Relaxed structures: Pb3O4

In Pb3O4, one Pb atom in 12 (3-fold site) was replaced by Ag, Cd or Tl. All runs used one cell of 28 atoms, in which the atoms and the lattice relaxed.

Pb3O4 (P42/mbc), relaxed in HSE06:
{"group": "P4_2/mbc", "cell": {"a": 8.945, "c": 6.609}, "sites": [["O", "8g", 0.1693, 0.3307, 0.25], ["O", "8h", 0.0959, 0.6297, 0], ["Pb", "4d", 0, 0.5, 0.25], ["Pb", "8h", 0.1469, 0.1668, 0]]}

Ag substituting for Pb (3-fold site) in Pb3O4 (P42/mbc), 1 in 12, spin-polarized, relaxed in HSE06:
28
Lattice="0 0 6.7581 8.2703 0.033 0 0.033 9.2997 0" pbc="T T T"
O 3.234 1.189 0
Ag 1.319 2.25 0
Pb 5.257 2.956 0
O 7.592 3.416 0
O 0.915 5.673 0
Pb 3.178 6.328 0
Pb 7.264 7.698 0
O 5.004 8.201 0
Pb 4.114 0.026 1.698
O 5.575 1.566 1.679
Pb 8.272 4.675 1.722
O 6.854 6.251 1.655
O 2.754 7.711 1.695
O 1.24 2.918 1.959
O 2.97 0.832 3.379
Pb 7.092 1.579 3.379
Pb 2.876 3.108 3.379
O 7.031 3.895 3.379
O 1.154 5.512 3.379
Pb 5.396 6.17 3.379
Pb 1.292 7.825 3.379
O 5.291 8.463 3.379
O 1.24 2.918 4.799
Pb 8.272 4.675 5.036
Pb 4.114 0.026 5.06
O 5.575 1.566 5.08
O 6.854 6.251 5.104
O 2.754 7.711 5.063

Ag substituting for Pb (3-fold site) in Pb3O4 (P42/mbc), 1 in 12, spin-polarized, relaxed in PBEsol:
28
Lattice="0 0 6.8429 7.5255 0.0278 0 0.0249 9.649 0" pbc="T T T"
O 2.778 1.105 0
Ag 1.035 2.334 0
Pb 4.486 3.023 0
O 6.755 3.637 0
O 0.947 5.818 0
Pb 3.202 6.599 0
Pb 6.938 7.925 0
O 4.688 8.608 0
Pb 3.742 0.015 1.73
O 4.999 1.742 1.736
O 6.251 6.58 1.686
O 2.54 7.893 1.736
Pb 7.512 4.852 1.753
O 1.069 2.962 1.994
O 2.526 0.778 3.421
Pb 6.649 1.773 3.421
Pb 2.807 3.07 3.421
O 6.245 4.097 3.421
O 1.208 5.639 3.421
Pb 4.735 6.557 3.421
Pb 1.017 7.956 3.421
O 4.965 8.845 3.421
O 1.069 2.962 4.849
Pb 3.742 0.015 5.112
O 4.999 1.742 5.107
Pb 7.512 4.852 5.09
O 2.54 7.893 5.107
O 6.251 6.58 5.157

Ag substituting for Pb (3-fold site) in Pb3O4 (P42/mbc), 1 in 12, spin-polarized, relaxed in r2SCAN:
28
Lattice="0 0 6.798 7.9193 0.0165 0 0.0123 9.4859 0" pbc="T T T"
O 3.025 1.15 0
Ag 1.17 2.272 0
Pb 4.892 2.986 0
O 7.187 3.51 0
O 0.909 5.77 0
Pb 3.173 6.46 0
Pb 7.095 7.828 0
O 4.837 8.388 0
Pb 3.946 0.013 1.713
O 5.335 1.63 1.692
Pb 7.898 4.76 1.736
O 6.546 6.413 1.668
O 2.632 7.81 1.716
O 1.149 2.947 1.983
O 2.758 0.805 3.399
Pb 6.902 1.663 3.399
Pb 2.831 3.097 3.399
O 6.641 3.985 3.399
O 1.176 5.586 3.399
Pb 5.061 6.361 3.399
Pb 1.141 7.906 3.399
O 5.136 8.654 3.399
O 1.149 2.947 4.815
Pb 3.946 0.013 5.084
O 5.335 1.63 5.106
Pb 7.898 4.76 5.062
O 6.546 6.413 5.13
O 2.632 7.81 5.082

Ag substituting for Pb (3-fold site) in Pb3O4 (P42/mbc), 1 in 12, spin-polarized, relaxed in r2SCAN+rVV10:
28
Lattice="0 0 6.7993 7.462 0.0171 0 0.0107 9.6101 0" pbc="T T T"
O 2.717 1.052 0
Ag 0.953 2.245 0
Pb 4.428 3.015 0
O 6.67 3.615 0
O 0.941 5.787 0
Pb 3.176 6.55 0
Pb 6.877 7.926 0
O 4.647 8.572 0
O 4.982 1.709 1.699
Pb 7.441 4.828 1.738
O 6.189 6.552 1.668
O 2.498 7.855 1.724
Pb 3.719 9.617 1.717
O 1.086 2.984 1.975
O 2.518 0.798 3.4
Pb 6.62 1.739 3.4
Pb 2.806 3.086 3.4
O 6.19 4.054 3.4
O 1.182 5.638 3.4
Pb 4.662 6.513 3.4
Pb 0.966 7.938 3.4
O 4.907 8.788 3.4
O 1.086 2.984 4.824
O 4.982 1.709 5.101
Pb 7.441 4.828 5.062
O 6.189 6.552 5.131
O 2.498 7.855 5.075
Pb 3.719 9.617 5.082

Cd substituting for Pb (3-fold site) in Pb3O4 (P42/mbc), 1 in 12, relaxed in HSE06:
28
Lattice="0 0 6.667 9.949 0.0652 0 0.0377 7.6463 0" pbc="T T T"
Cd 2.281 1.218 0
O 4.471 1.377 0
O 9.117 2.655 0
Pb 6.775 2.758 0
O 0.821 4.932 0
Pb 3.099 5.134 0
O 5.796 6.471 0
Pb 8.177 6.547 0
O 3.067 6.814 1.454
Pb 5.021 0.064 1.66
O 6.797 1.248 1.69
Pb 9.965 3.774 1.656
O 8.226 5.05 1.665
O 1.671 2.345 1.757
Pb 8.176 0.684 3.334
O 3.931 0.975 3.334
O 8.869 2.853 3.334
Pb 3.02 3.154 3.334
Pb 6.87 4.444 3.334
O 1.059 4.702 3.334
O 5.924 6.637 3.334
Pb 1.846 7.249 3.334
O 1.671 2.345 4.91
Pb 5.021 0.064 5.007
O 6.797 1.248 4.977
Pb 9.965 3.774 5.011
O 8.226 5.05 5.002
O 3.067 6.814 5.213

Cd substituting for Pb (3-fold site) in Pb3O4 (P42/mbc), 1 in 12, relaxed in PBEsol:
28
Lattice="0 0 6.7413 10.0273 0.0899 0 0.0601 7.1892 0" pbc="T T T"
Cd 2.361 1.125 0
O 4.573 1.447 0
O 9.266 2.371 0
Pb 6.904 2.723 0
O 0.767 4.747 0
Pb 3.072 4.767 0
O 5.81 5.978 0
Pb 8.2 6.29 0
O 3.068 6.472 1.459
Pb 5.056 0.077 1.674
O 6.934 1.132 1.694
Pb 10.038 3.563 1.678
O 8.2 4.717 1.679
O 1.787 2.23 1.796
Pb 8.217 0.355 3.371
O 4.013 1.055 3.371
O 8.998 2.565 3.371
Pb 3.066 3.246 3.371
Pb 6.913 3.939 3.371
O 1.01 4.529 3.371
O 5.984 6.17 3.371
Pb 1.872 7.122 3.371
O 1.787 2.23 4.945
O 6.934 1.132 5.048
Pb 5.056 0.077 5.068
Pb 10.038 3.563 5.063
O 8.2 4.717 5.063
O 3.068 6.472 5.283

Cd substituting for Pb (3-fold site) in Pb3O4 (P42/mbc), 1 in 12, relaxed in r2SCAN:
28
Lattice="0 0 6.7131 10.0096 0.083 0 0.0533 7.3862 0" pbc="T T T"
Cd 2.308 1.117 0
O 4.522 1.42 0
O 9.216 2.492 0
Pb 6.856 2.75 0
O 0.798 4.835 0
Pb 3.091 4.907 0
O 5.834 6.202 0
Pb 8.224 6.405 0
O 3.067 6.614 1.451
Pb 5.047 0.077 1.666
O 6.877 1.205 1.701
Pb 10.031 3.656 1.67
O 8.231 4.869 1.672
O 1.75 2.278 1.777
Pb 8.211 0.512 3.357
O 3.974 1.013 3.357
O 8.961 2.695 3.357
Pb 3.065 3.196 3.357
Pb 6.904 4.171 3.357
O 1.04 4.612 3.357
O 5.969 6.377 3.357
Pb 1.858 7.164 3.357
O 1.75 2.278 4.936
Pb 5.047 0.077 5.047
O 6.877 1.205 5.012
Pb 10.031 3.656 5.043
O 8.231 4.869 5.041
O 3.067 6.614 5.262

Cd substituting for Pb (3-fold site) in Pb3O4 (P42/mbc), 1 in 12, relaxed in r2SCAN+rVV10:
28
Lattice="0 0 6.7049 9.9442 0.0784 0 0.0509 7.176 0" pbc="T T T"
Cd 2.272 1.055 0
O 4.493 1.418 0
O 9.177 2.371 0
Pb 6.811 2.723 0
O 0.779 4.747 0
Pb 3.076 4.703 0
O 5.781 5.978 0
Pb 8.169 6.292 0
O 3.035 6.409 1.461
Pb 5.007 0.069 1.665
O 6.863 1.146 1.691
Pb 9.958 3.558 1.669
O 8.139 4.725 1.672
O 1.776 2.246 1.776
Pb 8.161 0.375 3.352
O 3.974 1.039 3.352
O 8.929 2.568 3.352
Pb 3.072 3.215 3.352
Pb 6.832 3.947 3.352
O 1.008 4.538 3.352
O 5.919 6.153 3.352
Pb 1.816 7.032 3.352
O 1.776 2.246 4.929
Pb 5.007 0.069 5.04
O 6.863 1.146 5.014
Pb 9.958 3.558 5.036
O 8.139 4.725 5.033
O 3.035 6.409 5.244

Tl substituting for Pb (3-fold site) in Pb3O4 (P42/mbc), 1 in 12, spin-polarized, relaxed in HSE06:
28
Lattice="0 0 6.6314 8.9355 -0.0548 0 -0.0556 8.9454 0" pbc="T T T"
O 3.606 1.086 0
Tl 1.365 1.524 0
Pb 5.727 2.947 0
O 7.989 3.328 0
O 0.853 5.596 0
Pb 3.14 5.924 0
Pb 7.61 7.45 0
O 5.321 7.763 0
O 5.965 1.49 1.655
O 1.406 2.903 1.719
Pb 8.885 4.427 1.658
O 7.418 5.996 1.662
O 2.94 7.373 1.667
Pb 4.43 8.898 1.662
O 3.308 0.805 3.316
Pb 7.442 1.298 3.316
Pb 2.917 3.094 3.316
O 7.696 3.612 3.316
O 1.124 5.31 3.316
Pb 5.949 5.763 3.316
Pb 1.465 7.62 3.316
O 5.601 8.065 3.316
O 1.406 2.903 4.912
O 5.965 1.49 4.976
Pb 8.885 4.427 4.974
O 7.418 5.996 4.969
O 2.94 7.373 4.965
Pb 4.43 8.898 4.969

Tl substituting for Pb (3-fold site) in Pb3O4 (P42/mbc), 1 in 12, spin-polarized, relaxed in PBEsol:
28
Lattice="0 0 6.7082 8.3776 -0.0529 0 -0.049 9.1708 0" pbc="T T T"
O 3.316 1.096 0
Tl 1.021 1.556 0
Pb 5.18 2.975 0
O 7.451 3.414 0
O 0.833 5.751 0
Pb 3.138 6.122 0
Pb 7.341 7.586 0
O 5.046 7.973 0
O 5.6 1.583 1.686
O 1.331 2.934 1.746
Pb 8.341 4.537 1.684
O 6.958 6.198 1.695
O 2.761 7.508 1.704
Pb 4.154 9.132 1.686
O 2.966 0.754 3.354
Pb 7.098 1.437 3.354
Pb 2.848 3.077 3.354
O 7.089 3.779 3.354
O 1.194 5.378 3.354
Pb 5.466 6.025 3.354
Pb 1.262 7.712 3.354
O 5.391 8.351 3.354
O 5.6 1.583 5.022
O 1.331 2.934 4.962
Pb 8.341 4.537 5.024
O 6.958 6.198 5.013
O 2.761 7.508 5.004
Pb 4.154 9.132 5.023

Tl substituting for Pb (3-fold site) in Pb3O4 (P42/mbc), 1 in 12, spin-polarized, relaxed in r2SCAN:
28
Lattice="0 0 6.654 8.8145 -0.053 0 -0.0531 8.9452 0" pbc="T T T"
O 3.555 1.118 0
Tl 1.264 1.481 0
Pb 5.615 2.962 0
O 7.893 3.288 0
O 0.83 5.639 0
Pb 3.13 5.911 0
Pb 7.554 7.459 0
O 5.253 7.735 0
O 5.902 1.51 1.662
O 1.41 2.891 1.726
Pb 8.771 4.426 1.665
O 7.305 6.013 1.67
O 2.887 7.356 1.676
Pb 4.37 8.903 1.666
O 3.214 0.79 3.327
Pb 7.384 1.301 3.327
Pb 2.922 3.095 3.327
O 7.547 3.63 3.327
O 1.162 5.297 3.327
Pb 5.827 5.773 3.327
Pb 1.404 7.621 3.327
O 5.577 8.088 3.327
O 1.41 2.891 4.928
O 5.902 1.51 4.992
Pb 8.771 4.426 4.989
O 7.305 6.013 4.984
O 2.887 7.356 4.978
Pb 4.37 8.903 4.988
